Relaxed structures: Rb2YScS4

In Rb2YScS4, every Y atom was replaced by In, La or Lu. Each began in the structure of Rb2YScS4, and the atoms and the lattice relaxed within its symmetry.

Rb2YScS4 (P2/m), relaxed in optB88-vdW (VASP):
{"group": "P2/m", "cell": {"a": 6.842, "b": 3.953, "c": 7.924, "beta": 106.72}, "sites": [["Rb", "1a", 0, 0, 0], ["Rb", "1e", 0.5, 0.5, 0], ["S", "2m", 0.2419, 0, 0.6919], ["S", "2n", 0.2815, 0.5, 0.3128], ["Sc", "1g", 0.5, 0, 0.5], ["Y", "1f", 0, 0.5, 0.5]]}

Rb2YScS4 (P2/m), relaxed in r2SCAN+D3(BJ)-ATM (our DFT code):
{"group": "P2/m", "cell": {"a": 6.826, "b": 3.943, "c": 7.923, "beta": 106.68}, "sites": [["Rb", "1a", 0, 0, 0], ["Rb", "1e", 0.5, 0.5, 0], ["S", "2m", 0.2419, 0, 0.6911], ["S", "2n", 0.282, 0.5, 0.3136], ["Sc", "1g", 0.5, 0, 0.5], ["Y", "1f", 0, 0.5, 0.5]]}

Rb2YScS4 (P2/m), relaxed in mBEEF (VASP):
{"group": "P2/m", "cell": {"a": 6.913, "b": 3.989, "c": 7.997, "beta": 106.73}, "sites": [["Rb", "1a", 0, 0, 0], ["Rb", "1e", 0.5, 0.5, 0], ["S", "2m", 0.2402, 0, 0.6885], ["S", "2n", 0.2817, 0.5, 0.3155], ["Sc", "1g", 0.5, 0, 0.5], ["Y", "1f", 0, 0.5, 0.5]]}

Rb2InScS4 (P2/m), relaxed in PBEsol (our DFT code):
{"group": "P2/m", "cell": {"a": 6.735, "b": 3.843, "c": 7.835, "beta": 106.95}, "sites": [["In", "1f", 0, 0.5, 0.5], ["Rb", "1a", 0, 0, 0], ["Rb", "1e", 0.5, 0.5, 0], ["S", "2m", 0.2316, 0, 0.6858], ["S", "2n", 0.2794, 0.5, 0.3128], ["Sc", "1g", 0.5, 0, 0.5]]}

Rb2InScS4 (P2/m), relaxed in optB88-vdW (VASP):
{"group": "P2/m", "cell": {"a": 6.805, "b": 3.886, "c": 7.903, "beta": 106.96}, "sites": [["In", "1f", 0, 0.5, 0.5], ["Rb", "1a", 0, 0, 0], ["Rb", "1e", 0.5, 0.5, 0], ["S", "2m", 0.2329, 0, 0.687], ["S", "2n", 0.28, 0.5, 0.3122], ["Sc", "1g", 0.5, 0, 0.5]]}

Rb2InScS4 (P2/m), relaxed in r2SCAN+D3(BJ)-ATM (our DFT code):
{"group": "P2/m", "cell": {"a": 6.746, "b": 3.858, "c": 7.9, "beta": 106.78}, "sites": [["In", "1f", 0, 0.5, 0.5], ["Rb", "1a", 0, 0, 0], ["Rb", "1e", 0.5, 0.5, 0], ["S", "2m", 0.2306, 0, 0.6854], ["S", "2n", 0.2781, 0.5, 0.3135], ["Sc", "1g", 0.5, 0, 0.5]]}

Rb2InScS4 (P2/m), relaxed in mBEEF (VASP):
{"group": "P2/m", "cell": {"a": 6.828, "b": 3.899, "c": 7.979, "beta": 106.84}, "sites": [["In", "1f", 0, 0.5, 0.5], ["Rb", "1a", 0, 0, 0], ["Rb", "1e", 0.5, 0.5, 0], ["S", "2m", 0.2288, 0, 0.6826], ["S", "2n", 0.2781, 0.5, 0.3155], ["Sc", "1g", 0.5, 0, 0.5]]}

Rb2LaScS4 (P2/m), relaxed in PBEsol (our DFT code):
{"group": "P2/m", "cell": {"a": 7.008, "b": 4.045, "c": 7.879, "beta": 107.11}, "sites": [["La", "1f", 0, 0.5, 0.5], ["Rb", "1a", 0, 0, 0], ["Rb", "1e", 0.5, 0.5, 0], ["S", "2m", 0.2565, 0, 0.6951], ["S", "2n", 0.2914, 0.5, 0.313], ["Sc", "1g", 0.5, 0, 0.5]]}

Rb2LaScS4 (P2/m), relaxed in optB88-vdW (VASP):
{"group": "P2/m", "cell": {"a": 7.071, "b": 4.08, "c": 7.946, "beta": 107.1}, "sites": [["La", "1f", 0, 0.5, 0.5], ["Rb", "1a", 0, 0, 0], ["Rb", "1e", 0.5, 0.5, 0], ["S", "2m", 0.2563, 0, 0.6965], ["S", "2n", 0.2906, 0.5, 0.3117], ["Sc", "1g", 0.5, 0, 0.5]]}

Rb2LaScS4 (P2/m), relaxed in r2SCAN+D3(BJ)-ATM (our DFT code):
{"group": "P2/m", "cell": {"a": 7.06, "b": 4.071, "c": 7.947, "beta": 107.07}, "sites": [["La", "1f", 0, 0.5, 0.5], ["Rb", "1a", 0, 0, 0], ["Rb", "1e", 0.5, 0.5, 0], ["S", "2m", 0.2565, 0, 0.6956], ["S", "2n", 0.291, 0.5, 0.3125], ["Sc", "1g", 0.5, 0, 0.5]]}

Rb2LaScS4 (P2/m), relaxed in mBEEF (VASP):
{"group": "P2/m", "cell": {"a": 7.125, "b": 4.112, "c": 8.014, "beta": 107.13}, "sites": [["La", "1f", 0, 0.5, 0.5], ["Rb", "1a", 0, 0, 0], ["Rb", "1e", 0.5, 0.5, 0], ["S", "2m", 0.2533, 0, 0.6923], ["S", "2n", 0.2898, 0.5, 0.3144], ["Sc", "1g", 0.5, 0, 0.5]]}

Rb2LuScS4 (P2/m), relaxed in PBEsol (our DFT code):
{"group": "P2/m", "cell": {"a": 6.701, "b": 3.872, "c": 7.843, "beta": 106.56}, "sites": [["Lu", "1f", 0, 0.5, 0.5], ["Rb", "1a", 0, 0, 0], ["Rb", "1e", 0.5, 0.5, 0], ["S", "2m", 0.2367, 0, 0.6893], ["S", "2n", 0.2781, 0.5, 0.314], ["Sc", "1g", 0.5, 0, 0.5]]}

Rb2LuScS4 (P2/m), relaxed in optB88-vdW (VASP):
{"group": "P2/m", "cell": {"a": 6.77, "b": 3.911, "c": 7.91, "beta": 106.58}, "sites": [["Lu", "1f", 0, 0.5, 0.5], ["Rb", "1a", 0, 0, 0], ["Rb", "1e", 0.5, 0.5, 0], ["S", "2m", 0.2368, 0, 0.6897], ["S", "2n", 0.2778, 0.5, 0.3135], ["Sc", "1g", 0.5, 0, 0.5]]}

Rb2LuScS4 (P2/m), relaxed in r2SCAN+D3(BJ)-ATM (our DFT code):
{"group": "P2/m", "cell": {"a": 6.743, "b": 3.896, "c": 7.908, "beta": 106.52}, "sites": [["Lu", "1f", 0, 0.5, 0.5], ["Rb", "1a", 0, 0, 0], ["Rb", "1e", 0.5, 0.5, 0], ["S", "2m", 0.2362, 0, 0.6887], ["S", "2n", 0.2778, 0.5, 0.3143], ["Sc", "1g", 0.5, 0, 0.5]]}

Rb2LuScS4 (P2/m), relaxed in mBEEF (VASP):
{"group": "P2/m", "cell": {"a": 6.827, "b": 3.928, "c": 7.996, "beta": 106.43}, "sites": [["Lu", "1f", 0, 0.5, 0.5], ["Rb", "1a", 0, 0, 0], ["Rb", "1e", 0.5, 0.5, 0], ["S", "2m", 0.2333, 0, 0.6855], ["S", "2n", 0.2771, 0.5, 0.317], ["Sc", "1g", 0.5, 0, 0.5]]}

Rb2InScS4 (P2/m), held on the lattice of Rb2YScS4, relaxed in r2SCAN (our DFT code):
{"group": "P2/m", "cell": {"a": 6.86, "b": 3.963, "c": 7.958, "beta": 106.68}, "sites": [["In", "1f", 0, 0.5, 0.5], ["Rb", "1a", 0, 0, 0], ["Rb", "1e", 0.5, 0.5, 0], ["S", "2m", 0.2293, 0, 0.6823], ["S", "2n", 0.2792, 0.5, 0.317], ["Sc", "1g", 0.5, 0, 0.5]]}

Rb2InScS4 (P2/m), held on the lattice of Rb2YScS4, relaxed in PBEsol (our DFT code):
{"group": "P2/m", "cell": {"a": 6.779, "b": 3.917, "c": 7.857, "beta": 106.71}, "sites": [["In", "1f", 0, 0.5, 0.5], ["Rb", "1a", 0, 0, 0], ["Rb", "1e", 0.5, 0.5, 0], ["S", "2m", 0.2306, 0, 0.684], ["S", "2n", 0.2803, 0.5, 0.3152], ["Sc", "1g", 0.5, 0, 0.5]]}

Rb2InScS4 (P2/m), held on the lattice of Rb2YScS4, relaxed in optB88-vdW (VASP):
{"group": "P2/m", "cell": {"a": 6.842, "b": 3.953, "c": 7.924, "beta": 106.72}, "sites": [["In", "1f", 0, 0.5, 0.5], ["Rb", "1a", 0, 0, 0], ["Rb", "1e", 0.5, 0.5, 0], ["S", "2m", 0.2324, 0, 0.6856], ["S", "2n", 0.2806, 0.5, 0.3141], ["Sc", "1g", 0.5, 0, 0.5]]}

Rb2InScS4 (P2/m), held on the lattice of Rb2YScS4, relaxed in r2SCAN+D3(BJ)-ATM (our DFT code):
{"group": "P2/m", "cell": {"a": 6.827, "b": 3.943, "c": 7.923, "beta": 106.68}, "sites": [["In", "1f", 0, 0.5, 0.5], ["Rb", "1a", 0, 0, 0], ["Rb", "1e", 0.5, 0.5, 0], ["S", "2m", 0.2296, 0, 0.6832], ["S", "2n", 0.2789, 0.5, 0.3161], ["Sc", "1g", 0.5, 0, 0.5]]}

Rb2InScS4 (P2/m), held on the lattice of Rb2YScS4, relaxed in mBEEF (VASP):
{"group": "P2/m", "cell": {"a": 6.913, "b": 3.989, "c": 7.998, "beta": 106.73}, "sites": [["In", "1f", 0, 0.5, 0.5], ["Rb", "1a", 0, 0, 0], ["Rb", "1e", 0.5, 0.5, 0], ["S", "2m", 0.2281, 0, 0.6806], ["S", "2n", 0.2788, 0.5, 0.3181], ["Sc", "1g", 0.5, 0, 0.5]]}
